Computed properties of Ba5Sb3P (Cmc21)

Ba5Sb3P was derived from Ba5P4 (Cmce) by replacing 75% of the P by Sb in an ordered pattern.

Method
r2SCAN: meta-GGA DFT, gave the structure
HSE06: hybrid DFT, at the r2SCAN geometry
PBEsol: plane-wave DFT, relaxed for itself

Computing times, on virtual CPUs of a shared Intel Xeon server
Method | k-points | One run
r2SCAN | 3×3×3 | 2.3 min on 2 CPUs
PBEsol | 3×3×3 | 1.9 min on 1 CPU
r2SCAN+rVV10 | 3×3×3 | 56 s on 2 CPUs
HSE06 | 2×2×2 | 98 s on 2 CPUs
One run is the wall time to compute the 18-atom cell from scratch, at fixed geometry with those k-points, plus any analysis of its bands, orbitals and charges, which differs between methods.

Spin-orbit coupling is left out of the properties listed below, though the crystal holds Sb. The formation energy's elemental references include orthorhombic P.

Properties
Property | r2SCAN | HSE06 | PBEsol
Band gap (eV) | 0.67 | 0.94 | 0.32
Formation energy (eV/atom) | −1.264 | n/a | −1.050
Volume per atom (Å³) | 39.71 | n/a | 37.60
Harmonic-mean hole mass (m_e) | 0.58 | n/a | n/a

In r2SCAN the gap is indirect; the valence edge is mainly Sb p.

Stability
At 0 K, r2SCAN finds no imaginary vibration at the zone centre, though the machine-learned potential PET-OMAD-S finds it unstable, with imaginary vibration at the zone centre (down to 37i cm⁻¹). Its r2SCAN energy of mixing from Ba5P4 and Ba5Sb4 in the Cmce structure is +39 meV/atom.

Structure
data_Ba5Sb3P
_symmetry_space_group_name_H-M 'Cmc21'
_symmetry_Int_Tables_number 36
_cell_length_a 17.718
_cell_length_b 8.96
_cell_length_c 9.005
_cell_angle_alpha 90
_cell_angle_beta 90
_cell_angle_gamma 90
loop_
_atom_site_label
_atom_site_fract_x
_atom_site_fract_y
_atom_site_fract_z
Sb1 0.3024 0.2523 0.4978
Sb2 0 0.6415 0.1093
P1 0 0.1508 0.4018
Ba1 0 0.2253 0.0097
Ba2 0.1418 0.4174 0.333
Ba3 0.1451 0.0863 0.6588